Relaxed structures: BaMg2As2

Films of BaMg2As2 with (11-20) faces were cut to different thicknesses. Each has the bulk's composition, and bare surfaces. The in-plane lattice was held at the bulk's, and all atoms relaxed.

BaMg2As2 (P-3m1), relaxed in HSE06:
{"group": "P-3m1", "cell": {"a": 4.486, "c": 7.739}, "sites": [["As", "2d", "1/3", "2/3", 0.7267], ["Ba", "1a", 0, 0, 0], ["Mg", "2d", "1/3", "2/3", 0.3771]]}

BaMg2As2 (P-3m1), relaxed in r2SCAN+rVV10:
{"group": "P-3m1", "cell": {"a": 4.469, "c": 7.726}, "sites": [["As", "2d", "1/3", "2/3", 0.7265], ["Ba", "1a", 0, 0, 0], ["Mg", "2d", "1/3", "2/3", 0.3772]]}

The (11-20) surface of BaMg2As2 (P-3m1), 6.7 Å film, relaxed in HSE06:
15
Lattice="7.7392 0 0 0 7.7702 0 0 0 17.4631" pbc="T T F"
Ba 0 3.885 6.422
As 2.171 1.345 6.459
As 5.568 6.425 6.459
Mg 4.74 1.106 6.807
Mg 2.999 6.664 6.807
Ba 0 0 8.732
Mg 2.826 2.542 8.732
As 5.732 2.669 8.732
As 2.007 5.101 8.732
Mg 4.913 5.228 8.732
Mg 4.74 1.106 10.657
Mg 2.999 6.664 10.657
As 2.171 1.345 11.004
Ba 0 3.885 11.042
As 5.568 6.425 11.004

The (11-20) surface of BaMg2As2 (P-3m1), 6.7 Å film, relaxed in PBEsol:
15
Lattice="7.6503 0 0 0 7.7303 0 0 0 17.4631" pbc="T T F"
Ba 0 3.865 6.441
As 2.118 1.342 6.461
As 5.533 6.388 6.461
Mg 4.694 1.108 6.8
Mg 2.956 6.622 6.8
Ba 0 0 8.732
Mg 2.787 2.525 8.732
As 5.689 2.658 8.732
As 1.962 5.072 8.732
Mg 4.863 5.205 8.732
Mg 4.694 1.108 10.663
Mg 2.956 6.622 10.663
As 2.118 1.342 11.002
Ba 0 3.865 11.023
As 5.533 6.388 11.002

The (11-20) surface of BaMg2As2 (P-3m1), 6.7 Å film, relaxed in r2SCAN:
15
Lattice="7.7575 0 0 0 7.7681 0 0 0 17.4631" pbc="T T F"
Ba 0 3.884 6.41
As 2.179 1.342 6.47
As 5.578 6.426 6.47
Mg 4.747 1.109 6.801
Mg 3.01 6.659 6.801
Ba 0 0 8.732
Mg 2.841 2.55 8.732
As 5.734 2.665 8.732
As 2.023 5.103 8.732
Mg 4.916 5.218 8.732
Mg 4.747 1.109 10.662
Mg 3.01 6.659 10.662
As 2.179 1.342 10.994
As 5.578 6.426 10.994
Ba 0 3.884 11.053

The (11-20) surface of BaMg2As2 (P-3m1), 6.7 Å film, relaxed in r2SCAN+rVV10:
15
Lattice="7.726 0 0 0 7.7408 0 0 0 17.4631" pbc="T T F"
Ba 0 3.87 6.411
As 2.164 1.338 6.472
As 5.562 6.402 6.472
Mg 4.731 1.11 6.796
Mg 2.995 6.631 6.796
Ba 0 0 8.732
Mg 2.83 2.54 8.732
As 5.714 2.656 8.732
As 2.012 5.084 8.732
Mg 4.896 5.2 8.732
Mg 4.731 1.11 10.668
Mg 2.995 6.631 10.668
As 2.164 1.338 10.991
As 5.562 6.402 10.991
Ba 0 3.87 11.052

The (11-20) surface of BaMg2As2 (P-3m1), 8.9 Å film, relaxed in HSE06:
20
Lattice="7.7392 0 0 0 7.7702 0 0 0 19.6947" pbc="T T F"
As 2.156 1.333 6.497
Ba 0 3.885 6.477
As 5.583 6.437 6.497
Mg 4.727 1.122 6.785
Mg 3.013 6.648 6.785
Ba 0 0 8.607
Mg 2.879 2.576 8.727
As 5.672 2.636 8.696
As 2.067 5.134 8.696
Mg 4.86 5.194 8.727
As 2.067 1.249 10.999
Mg 4.86 1.309 10.968
Mg 2.879 6.461 10.968
As 5.672 6.521 10.999
Ba 0 3.885 11.087
Mg 3.013 2.763 12.91
Mg 4.727 5.007 12.91
Ba 0 0 13.217
As 5.583 2.552 13.198
As 2.156 5.218 13.198

The (11-20) surface of BaMg2As2 (P-3m1), 8.9 Å film, relaxed in PBEsol:
20
Lattice="7.6503 0 0 0 7.7303 0 0 0 19.6947" pbc="T T F"
As 2.108 1.333 6.506
Ba 0 3.865 6.507
As 5.543 6.397 6.506
Mg 4.684 1.124 6.782
Mg 2.966 6.606 6.782
Ba 0 0 8.615
Mg 2.84 2.561 8.736
As 5.633 2.623 8.706
As 2.017 5.108 8.706
Mg 4.81 5.169 8.736
As 2.017 1.242 10.989
Mg 4.81 1.304 10.958
Mg 2.84 6.426 10.958
As 5.633 6.488 10.989
Ba 0 3.865 11.08
Mg 2.966 2.741 12.913
Mg 4.684 4.989 12.913
Ba 0 0 13.188
As 5.543 2.532 13.189
As 2.108 5.198 13.189

The (11-20) surface of BaMg2As2 (P-3m1), 8.9 Å film, relaxed in r2SCAN:
20
Lattice="7.7575 0 0 0 7.7681 0 0 0 19.6947" pbc="T T F"
As 2.165 1.329 6.508
Ba 0 3.884 6.464
As 5.592 6.439 6.508
Mg 4.735 1.125 6.783
Mg 3.023 6.644 6.783
Ba 0 0 8.61
Mg 2.89 2.579 8.73
As 5.677 2.634 8.696
As 2.081 5.134 8.696
Mg 4.867 5.189 8.73
As 2.081 1.25 10.999
Mg 4.867 1.305 10.965
Mg 2.89 6.463 10.965
As 5.677 6.518 10.999
Ba 0 3.884 11.084
Mg 3.023 2.759 12.912
Mg 4.735 5.009 12.912
Ba 0 0 13.231
As 5.592 2.555 13.187
As 2.165 5.213 13.187

The (11-20) surface of BaMg2As2 (P-3m1), 8.9 Å film, relaxed in r2SCAN+rVV10:
20
Lattice="7.726 0 0 0 7.7408 0 0 0 19.6947" pbc="T T F"
As 2.151 1.327 6.512
Ba 0 3.87 6.467
As 5.575 6.414 6.512
Mg 4.719 1.125 6.78
Mg 3.007 6.616 6.78
Ba 0 0 8.618
Mg 2.877 2.569 8.734
As 5.658 2.625 8.7
As 2.068 5.116 8.7
Mg 4.849 5.172 8.734
As 2.068 1.246 10.995
Mg 4.849 1.301 10.961
Mg 2.877 6.44 10.961
As 5.658 6.495 10.995
Ba 0 3.87 11.077
Mg 3.007 2.745 12.915
Mg 4.719 4.995 12.915
Ba 0 0 13.227
As 5.575 2.544 13.183
As 2.151 5.197 13.183

The (11-20) surface of BaMg2As2 (P-3m1), 11.2 Å film, relaxed in HSE06:
25
Lattice="7.7392 0 0 0 7.7702 0 0 0 21.9263" pbc="T T F"
Ba 0 3.885 6.446
As 2.157 1.338 6.47
As 5.583 6.433 6.47
Mg 4.73 1.113 6.776
Mg 3.01 6.658 6.776
Ba 0 0 8.632
Mg 2.885 2.562 8.709
As 5.677 2.635 8.699
As 2.063 5.136 8.699
Mg 4.855 5.208 8.709
As 2.135 1.301 10.963
Mg 4.832 1.277 10.963
Ba 0 3.885 10.963
Mg 2.907 6.493 10.963
As 5.604 6.47 10.963
Mg 2.885 2.562 13.217
As 5.677 2.635 13.227
As 2.063 5.136 13.227
Mg 4.855 5.208 13.217
Ba 0 0 13.295
Mg 4.73 1.113 15.151
Mg 3.01 6.658 15.151
As 2.157 1.338 15.456
Ba 0 3.885 15.48
As 5.583 6.433 15.456

The (11-20) surface of BaMg2As2 (P-3m1), 11.2 Å film, relaxed in PBEsol:
25
Lattice="7.6503 0 0 0 7.7303 0 0 0 21.9263" pbc="T T F"
As 2.106 1.336 6.483
Ba 0 3.865 6.482
As 5.544 6.394 6.483
Mg 4.686 1.115 6.777
Mg 2.965 6.616 6.777
Ba 0 0 8.648
Mg 2.844 2.547 8.721
As 5.634 2.621 8.712
As 2.017 5.109 8.712
Mg 4.806 5.183 8.721
As 2.081 1.292 10.963
Mg 4.783 1.272 10.963
Ba 0 3.865 10.963
As 5.569 6.438 10.963
Mg 2.868 6.458 10.963
Mg 2.844 2.547 13.205
As 5.634 2.621 13.214
As 2.017 5.109 13.214
Mg 4.806 5.183 13.205
Ba 0 0 13.278
Mg 4.686 1.115 15.15
Mg 2.965 6.616 15.15
As 2.106 1.336 15.443
Ba 0 3.865 15.445
As 5.544 6.394 15.443

The (11-20) surface of BaMg2As2 (P-3m1), 11.2 Å film, relaxed in r2SCAN:
25
Lattice="7.7575 0 0 0 7.7681 0 0 0 21.9263" pbc="T T F"
Ba 0 3.884 6.433
As 2.166 1.334 6.482
As 5.591 6.434 6.482
Mg 4.737 1.116 6.774
Mg 3.02 6.653 6.774
Ba 0 0 8.633
Mg 2.896 2.566 8.713
As 5.681 2.633 8.699
As 2.076 5.135 8.699
Mg 4.862 5.202 8.713
As 2.148 1.301 10.963
Mg 4.841 1.276 10.963
Ba 0 3.884 10.963
Mg 2.917 6.492 10.963
As 5.609 6.467 10.963
Mg 2.896 2.566 13.213
As 5.681 2.633 13.227
As 2.076 5.135 13.227
Mg 4.862 5.202 13.213
Ba 0 0 13.293
Mg 4.737 1.116 15.152
Mg 3.02 6.653 15.152
As 2.166 1.334 15.445
As 5.591 6.434 15.445
Ba 0 3.884 15.494

The (11-20) surface of BaMg2As2 (P-3m1), 11.2 Å film, relaxed in r2SCAN+rVV10:
25
Lattice="7.726 0 0 0 7.7408 0 0 0 21.9263" pbc="T T F"
Ba 0 3.87 6.44
As 2.151 1.331 6.49
As 5.575 6.41 6.49
Mg 4.721 1.116 6.774
Mg 3.005 6.625 6.774
Ba 0 0 8.644
Mg 2.883 2.557 8.72
As 5.662 2.623 8.706
As 2.064 5.117 8.706
Mg 4.843 5.184 8.72
As 2.132 1.295 10.963
Mg 4.823 1.274 10.963
Ba 0 3.87 10.963
As 5.594 6.446 10.963
Mg 2.903 6.467 10.963
Mg 2.883 2.557 13.206
As 5.662 2.623 13.22
As 2.064 5.117 13.22
Mg 4.843 5.184 13.206
Ba 0 0 13.282
Mg 4.721 1.116 15.152
Mg 3.005 6.625 15.152
As 2.151 1.331 15.437
As 5.575 6.41 15.437
Ba 0 3.87 15.486

The (11-20) surface of BaMg2As2 (P-3m1), 13.4 Å film, relaxed in HSE06:
30
Lattice="7.7392 0 0 0 7.7702 0 0 0 24.1579" pbc="T T F"
Ba 0 3.885 6.449
As 2.157 1.336 6.478
As 5.582 6.434 6.478
Mg 4.729 1.116 6.774
Mg 3.01 6.654 6.774
Ba 0 0 8.613
Mg 2.885 2.571 8.713
As 5.68 2.635 8.689
As 2.059 5.135 8.689
Mg 4.855 5.199 8.713
As 2.125 1.296 10.975
Mg 4.826 1.292 10.952
Ba 0 3.885 10.996
Mg 2.913 6.479 10.952
As 5.614 6.474 10.975
Ba 0 0 13.161
Mg 2.913 2.594 13.206
As 5.614 2.589 13.183
As 2.125 5.181 13.183
Mg 4.826 5.177 13.206
Mg 4.855 1.314 15.445
Mg 2.885 6.456 15.445
As 2.059 1.25 15.469
Ba 0 3.885 15.545
As 5.68 6.52 15.469
Mg 3.01 2.769 17.384
Mg 4.729 5.002 17.384
Ba 0 0 17.709
As 5.582 2.549 17.679
As 2.157 5.221 17.679

The (11-20) surface of BaMg2As2 (P-3m1), 13.4 Å film, relaxed in PBEsol:
30
Lattice="7.6503 0 0 0 7.7303 0 0 0 24.1579" pbc="T T F"
As 2.107 1.335 6.5
Ba 0 3.865 6.491
As 5.543 6.395 6.5
Mg 4.686 1.119 6.782
Mg 2.965 6.611 6.782
Ba 0 0 8.636
Mg 2.846 2.557 8.731
As 5.64 2.621 8.708
As 2.011 5.109 8.708
Mg 4.805 5.173 8.731
As 2.075 1.289 10.98
Mg 4.778 1.286 10.954
Ba 0 3.865 11.006
Mg 2.872 6.444 10.954
As 5.575 6.441 10.98
Ba 0 0 13.152
Mg 2.872 2.579 13.204
As 5.575 2.576 13.178
As 2.075 5.154 13.178
Mg 4.778 5.151 13.204
Mg 4.805 1.308 15.426
Mg 2.846 6.423 15.426
As 2.011 1.244 15.45
Ba 0 3.865 15.522
As 5.64 6.487 15.45
Mg 2.965 2.746 17.376
Mg 4.686 4.984 17.376
Ba 0 0 17.667
As 5.543 2.53 17.658
As 2.107 5.2 17.658

The (11-20) surface of BaMg2As2 (P-3m1), 13.4 Å film, relaxed in r2SCAN:
30
Lattice="7.7575 0 0 0 7.7681 0 0 0 24.1579" pbc="T T F"
Ba 0 3.884 6.436
As 2.167 1.333 6.49
As 5.591 6.436 6.49
Mg 4.737 1.119 6.773
Mg 3.021 6.649 6.773
Ba 0 0 8.615
Mg 2.896 2.575 8.717
As 5.684 2.633 8.689
As 2.073 5.135 8.689
Mg 4.862 5.193 8.717
As 2.138 1.296 10.976
Mg 4.834 1.291 10.953
Ba 0 3.884 10.995
Mg 2.923 6.477 10.953
As 5.62 6.472 10.976
Ba 0 0 13.163
Mg 2.923 2.593 13.205
As 5.62 2.588 13.182
As 2.138 5.18 13.182
Mg 4.834 5.175 13.205
Mg 4.862 1.309 15.441
Mg 2.896 6.459 15.441
As 2.073 1.251 15.469
Ba 0 3.884 15.543
As 5.684 6.518 15.469
Mg 3.021 2.765 17.385
Mg 4.737 5.003 17.385
Ba 0 0 17.722
As 5.591 2.552 17.667
As 2.167 5.217 17.667

The (11-20) surface of BaMg2As2 (P-3m1), 13.4 Å film, relaxed in r2SCAN+rVV10:
30
Lattice="7.726 0 0 0 7.7408 0 0 0 24.1579" pbc="T T F"
Ba 0 3.87 6.447
As 2.152 1.33 6.502
As 5.574 6.411 6.502
Mg 4.721 1.12 6.777
Mg 3.005 6.621 6.777
Ba 0 0 8.631
Mg 2.883 2.565 8.727
As 5.666 2.624 8.7
As 2.06 5.117 8.7
Mg 4.843 5.176 8.727
As 2.123 1.291 10.978
Mg 4.817 1.287 10.955
Ba 0 3.87 10.998
As 5.603 6.45 10.978
Mg 2.909 6.453 10.955
Ba 0 0 13.16
Mg 2.909 2.583 13.203
As 5.603 2.579 13.179
As 2.123 5.161 13.179
Mg 4.817 5.158 13.203
Mg 4.843 1.305 15.431
Mg 2.883 6.436 15.431
As 2.06 1.247 15.458
Ba 0 3.87 15.527
As 5.666 6.494 15.458
Mg 3.005 2.75 17.381
Mg 4.721 4.99 17.381
Ba 0 0 17.71
As 5.574 2.541 17.656
As 2.152 5.2 17.656
